Relaxed structures: Mg3MnTe4

One point defect at a time was put into Mg3MnTe4: Mn vacancy; Te vacancy (next to 4 Mg); Mg interstitial. The perfect cell has 32 atoms. Its lattice was held, and the atoms relaxed.

Mg3MnTe4 (P-4m2), spin-polarized, relaxed in PBE (VASP):
{"group": "P-4m2", "cell": {"a": 4.561, "c": 12.901}, "sites": [["Mg", "1c", 0.5, 0.5, 0.5], ["Mg", "2e", 0, 0, 0.2451], ["Mn", "1b", 0.5, 0.5, 0], ["Te", "2g", 0, 0.5, 0.3725], ["Te", "2g", 0, 0.5, 0.8833]]}

A neutral Mn vacancy in Mg3MnTe4 (P-4m2), 32-atom cell, spin-polarized, relaxed in PBE (VASP):
{"group": "I-4m2", "cell": {"a": 9.122, "c": 25.802}, "sites": [["Mg", "2c", 0, 0.5, 0.25], ["Mg", "2d", 0, 0.5, 0.75], ["Mg", "4e", 0, 0, 0.2494], ["Mg", "16j", 0.247, 0.2515, 0.8789], ["Mn", "2b", 0, 0, 0.5], ["Mn", "4f", 0, 0.5, 0.5016], ["Te", "8i", 0, 0.2494, 0.6861], ["Te", "8i", 0, 0.2496, 0.1851], ["Te", "8i", 0, 0.2517, 0.4425], ["Te", "8i", 0, 0.2563, 0.9449]]}

A neutral Te vacancy (next to 4 Mg) in Mg3MnTe4 (P-4m2), 32-atom cell, spin-polarized, relaxed in PBE (VASP):
31
Lattice="0 9.1224 0 9.1224 0 0 -4.5612 -4.5612 -12.901" pbc="T T T"
Mn 2.314 -2.276 -12.863
Mn -2.311 2.288 -12.836
Mn 2.372 2.282 -12.75
Te -2.295 -0.033 -11.357
Te -2.294 4.609 -11.358
Te 2.432 -0.051 -11.263
Te 2.43 4.618 -11.266
Mg 0.043 0.017 -9.767
Mg 0.043 4.555 -9.766
Mg 4.692 -0.345 -9.464
Mg 4.69 4.908 -9.47
Te 4.58 2.285 -8.161
Te -0.108 -2.275 -8.13
Te -0.02 2.286 -8.086
Mg 6.373 -2.273 -6.902
Mg 2.313 2.286 -6.518
Mg 6.784 2.287 -6.429
Mg 1.954 6.848 -6.286
Te 6.761 -0.113 -4.945
Te 6.759 4.687 -4.946
Te 2.293 0.027 -4.793
Te 2.292 4.547 -4.794
Mg -0.093 -0.023 -3.233
Mg -0.094 4.596 -3.234
Mg 4.609 -0.036 -3.127
Mg 4.608 4.608 -3.127
Te -0.024 2.287 -1.583
Te 4.595 2.287 -1.502
Te -0.002 6.847 -1.512
Te 4.61 6.847 -1.37
Mn 2.271 2.289 -0.036

A neutral Mg interstitial in Mg3MnTe4 (P-4m2), 32-atom cell, spin-polarized, relaxed in PBE (VASP):
33
Lattice="0 9.1224 0 9.1224 0 0 -4.5612 -4.5612 -12.901" pbc="T T T"
Mg 2.456 -2.08 -12.863
Mn -2.141 -2.243 -12.841
Te -2.19 0.107 -11.464
Te 2.331 0.279 -11.391
Te -2.242 4.644 -11.309
Te 2.335 4.689 -11.3
Mg 0.051 0.083 -9.792
Mg 4.653 0.115 -9.824
Mg 4.594 4.616 -9.576
Mg 0.055 4.672 -9.624
Te 0.066 -2.152 -8.071
Te 4.643 -2.145 -8.1
Te 0.065 2.336 -8.106
Te 4.65 2.306 -8.042
Mg 2.362 -2.198 -6.463
Mg 2.325 2.321 -6.462
Mg -2.211 -2.217 -6.439
Mg -2.17 2.331 -6.436
Te 2.289 4.618 -4.854
Te 2.339 0.059 -4.811
Te 6.97 0.056 -4.805
Te 6.976 4.608 -4.807
Mg 4.659 -0.082 -3.275
Mg 4.613 4.436 -3.348
Mg 0.096 0.04 -3.103
Mg 0.094 4.736 -3.065
Te 4.561 6.71 -1.678
Te 4.642 2.183 -1.519
Te 0.195 2.376 -1.542
Te 0.007 6.979 -1.388
Mn 6.674 7.135 -0.07
Mn 2.432 7.019 -0.032
Mn 4.519 8.922 -0.017
